Crystal record: RuCuSn (P4/nmm)

This crystal was derived from FeCuAl (P4/nmm) by replacing Fe by Ru, then replacing Al by Sn.

We optimised the atoms and lattice with plane-wave r2SCAN in our DFT code, keeping the symmetry. For comparison we relaxed it with the hybrid HSE06 (our DFT code), PBEsol (our DFT code) and the machine-learned potential PET-MAD-S 1.6.

Computing times, on virtual CPUs of a shared AMD EPYC server
Method | k-points | One run
r2SCAN (our DFT code) | 13×13×4 | 62 s on 1 CPU
r2SCAN (VASP) | 13×13×4 | not given
PBEsol (our DFT code) | 13×13×4 | 36 s on 1 CPU
LAK (VASP) | 13×13×4 | not given
MS-B86bl (VASP) | 13×13×4 | not given
HSE06 (our DFT code) | 11×11×3 | 2.8 min on 4 CPUs
PET-MAD-S 1.6 | n/a | under 1 s on 1 CPU
One run is the wall time to compute the 6-atom cell from scratch, at fixed geometry with those k-points, plus any analysis of its bands, orbitals and charges, which differs between methods.

A machine-learned potential finds that this structure, once disturbed, distorts and gains at least 127 meV per atom. HSE06 tends to make a metal's bands too wide and its moments too large, so a GGA is often nearer to measurement. The density of states is a broadened average over interpolated bands, and can be 20% or more from the value at the Fermi level itself.

The crystal is tetragonal (P4/nmm). Its primitive cell in extended XYZ format, in Å:
6
Lattice="-3.2565 0 0 0 -3.2565 0 0 0 8.684" pbc="T T T"
Sn -1.628 0 6.443
Sn 0 -1.628 2.24
Ru -1.628 0 0.87
Ru 0 -1.628 7.814
Cu -1.628 0 3.777
Cu 0 -1.628 4.907

At 0 K, r2SCAN finds no imaginary vibration at the zone centre, though PET-MAD-S 1.6 finds it unstable, with imaginary vibration in a supercell of 24 atoms (down to 57i cm⁻¹). In r2SCAN it is unstable against its elements.

Property | r2SCAN | HSE06 | PBEsol | PET-MAD-S 1.6
Formation energy (eV/atom) | 0.191 | 0.108 | 0.152 | 0.206
Volume per atom (Å³) | 15.35 | 15.38 | 15.12 | 15.36
Bulk modulus (GPa) | n/a | n/a | 165 | 144
Density of states at E_F (states/eV per atom) | 0.71 | 0.38 | 0.85 | n/a
Shear modulus (GPa) | n/a | n/a | 48 | 53
Highest phonon at Γ (cm⁻¹) | 213 | 235 | 213 | 207

It has no band gap in r2SCAN, and the states at the Fermi level are mainly Ru d. It has none in HSE06 either.